Relaxed structures: Ge2N2O

The crystal structure of Ge2N2O was changed from Cmc21 to C2/m or Imm2. The composition was held, and the atoms and the lattice relaxed within each structure's symmetry.

Ge2N2O (C2/m), relaxed in PBE (Quantum ESPRESSO):
{"group": "C2/m", "cell": {"a": 12.363, "b": 3.063, "c": 5.794, "beta": 103.93}, "sites": [["Ge", "4i", 0.0845, 0, 0.7917], ["Ge", "4i", 0.1567, 0.5, 0.3369], ["N", "4i", 0.0019, 0.5, 0.7509], ["N", "4i", 0.1759, 0, 0.5719], ["O", "4i", 0.1641, 0, 0.1054]]}
